Crystal record: Zn6AlSb (R-3m)

Zn6AlSb was derived from Cd6GaBi (R-3m; itself made from Li3Ge by substitution) by replacing Cd by Zn, then replacing Ga by Al, then replacing Bi by Sb.

How was it computed?
VASP relaxed the cell in PBE, with PBE PAW potentials (Al, Zn, Sb), a 450 eV cutoff, Gaussian smearing of 0.1 eV. A copy was also relaxed with the machine-learned potential PET-OMAD-S.

Computing times, on virtual CPUs of a shared server
Method | k-points | One run
PBE (VASP) | 10×10×10 | 3.4 min on 2 CPUs
r2SCAN (VASP) | 10×10×10 | 8 min on 8 CPUs
PET-OMAD-S | n/a | under 1 s on 1 CPU
One run is the wall time to compute the 8-atom cell from scratch, at fixed geometry with those k-points, plus any analysis of its bands, orbitals and charges, which differs between methods.

A machine-learned potential finds that this structure, once disturbed, distorts and gains at least 32 meV per atom. The density of states is a broadened average over interpolated bands, and can be 20% or more from the value at the Fermi level itself.

Where are the atoms?
The crystal is trigonal (R-3m). Its primitive cell in POSCAR format:
Zn6AlSb
1.0
4.3179 0 0
-2.1589 -3.7394 0
0 2.4929 -9.0231
Al Zn Sb
1 6 1
Direct
0.5 0 0.5
0.6096 0.2192 0.8288
0.8947 0.7895 0.6842
0.2116 0.4233 0.6349
0.1053 0.2105 0.3158
0.3904 0.7808 0.1712
0.7884 0.5767 0.3651
0 0 0

What does the calculation predict?
Property | Method and value
Formation energy (eV/atom) | PBE gives 0.108, PET-OMAD-S gives 0.111
Volume per atom (Å³) | PBE gives 18.21, PET-OMAD-S gives 17.08
Density of states at E_F (states/eV per atom) | PBE gives 0.35

It has no band gap in PBE, and the states at the Fermi level are mainly Zn p and Zn s.

What is known of its stability?
At 0 K, PET-OMAD-S finds it unstable, with imaginary vibration at the zone centre (down to 31i cm⁻¹). In PBE it is unstable against its elements.